Relaxed structures: GeSi2

Biaxial strain was applied to GeSi2 in the (001) plane. Positive strain is tensile. Indices refer to the conventional cell of the ordered crystal (C2/m). On the cubic axes of the simpler crystal in which Si and Ge aren't told apart, (001) is of the type {111}. The atoms and the rest of the lattice relaxed, so that the only stress is the imposed one.

GeSi2 (C2/m), -1.5% biaxial strain in the (001) plane, relaxed in PBEsol (GPAW):
{"group": "C2/m", "cell": {"a": 19.947, "b": 3.841, "c": 6.786, "beta": 108.99}, "sites": [["Ge", "4i", 0.1447, 0.5, 0.3166], ["Ge", "4i", 0.1881, 0, 0.1813], ["Si", "4i", 0.0185, 0.5, 0.1846], ["Si", "4i", 0.0207, 0, 0.6853], ["Si", "4i", 0.1445, 0, 0.8082], ["Si", "4i", 0.1858, 0.5, 0.689]]}

GeSi2 (C2/m), -3% biaxial strain in the (001) plane, relaxed in PBEsol (GPAW):
{"group": "C2/m", "cell": {"a": 19.644, "b": 3.783, "c": 6.82, "beta": 108.59}, "sites": [["Ge", "4i", 0.1449, 0.5, 0.3183], ["Ge", "4i", 0.1879, 0, 0.1791], ["Si", "4i", 0.0184, 0.5, 0.1831], ["Si", "4i", 0.0204, 0, 0.6837], ["Si", "4i", 0.1446, 0, 0.8095], ["Si", "4i", 0.1858, 0.5, 0.6875]]}

GeSi2 (C2/m), -4.5% biaxial strain in the (001) plane, relaxed in PBEsol (GPAW):
{"group": "C2/m", "cell": {"a": 19.34, "b": 3.724, "c": 6.858, "beta": 108.11}, "sites": [["Ge", "4i", 0.145, 0.5, 0.3202], ["Ge", "4i", 0.1876, 0, 0.1764], ["Si", "4i", 0.0181, 0.5, 0.1813], ["Si", "4i", 0.0201, 0, 0.6816], ["Si", "4i", 0.1447, 0, 0.8109], ["Si", "4i", 0.1857, 0.5, 0.6856]]}

GeSi2 (C2/m), -4.5% biaxial strain in the (001) plane, other dimensions held, relaxed in PBEsol (GPAW):
{"group": "C2/m", "cell": {"a": 19.34, "b": 3.724, "c": 6.725, "beta": 108.54}, "sites": [["Ge", "4i", 0.1449, 0.5, 0.3187], ["Ge", "4i", 0.1878, 0, 0.178], ["Si", "4i", 0.0183, 0.5, 0.1825], ["Si", "4i", 0.0202, 0, 0.683], ["Si", "4i", 0.1445, 0, 0.8095], ["Si", "4i", 0.1858, 0.5, 0.6869]]}
